Computed properties of CsRb3I2Br2 (I4/mmm)

This crystal was derived from Cs2ClBr (P4/mmm; itself made from CsCl by substitution) by replacing 75% of the Cs by Rb in an ordered pattern, then replacing Cl by I.

We optimised the atoms and lattice with plane-wave PBE in VASP, keeping the symmetry. We then ran the hybrid HSE06@PBE (GPAW) on the result. For comparison we relaxed it with the machine-learned potential SevenNet-0.

Computing times, on virtual CPUs of a shared server
Method | k-points | One run
PBE (VASP) | 4×4×4 | not given
rSCAN (GPAW) | 4×4×4 | 9.5 min on 4 CPUs
HSE06@PBE (GPAW) | 2×2×2 | 82 s on 4 CPUs
SevenNet-0 | n/a | under 1 s on 1 CPU
One run is the wall time to compute the 8-atom cell from scratch, at fixed geometry with those k-points, plus any analysis of its bands, orbitals and charges, which differs between methods.

Spin-orbit coupling is left out of the properties listed below, though the crystal holds I. The formation energy's elemental references include the Br2 molecule and the I2 molecule.

The crystal is tetragonal (I4/mmm). Its primitive cell in JSON:
{"lattice_angstrom": [[-5.2531, 5.2531, 0.0], [-5.2531, -5.2531, 0.0], [5.2531, 0.0, 7.3299]], "species": ["I", "I", "Br", "Br", "Rb", "Rb", "Rb", "Cs"], "fractional": [[0.25, 0.25, 0.5], [0.75, 0.75, 0.5], [0.0068, 0.5068, 0.0135], [0.4932, 0.9932, 0.9865], [0.0, 0.0, 0.0], [0.5, 0.5, 0.0], [0.25, 0.75, 0.5], [0.75, 0.25, 0.5]]}

Property | PBE | HSE06@PBE | SevenNet-0
Band gap (eV) | 3.83 | 4.75 | n/a
Formation energy (eV/atom) | −1.715 | n/a | −1.740
Volume per atom (Å³) | 50.57 | n/a | 50.35
Bulk modulus (GPa) | 10 | n/a | 11

In PBE the gap is direct; the valence edge is mainly I p; the conduction edge is mainly Rb s, I s and Br s. LDA in the program GPAW disagrees on the volume per atom, giving 43.40 Å³. Local-orbital LDA in the program SIESTA disagrees on the volume per atom, giving 43.43 Å³.

At 0 K, PBE finds no imaginary vibration at the zone centre, though SevenNet-0 finds a vibration that is very soft or unstable.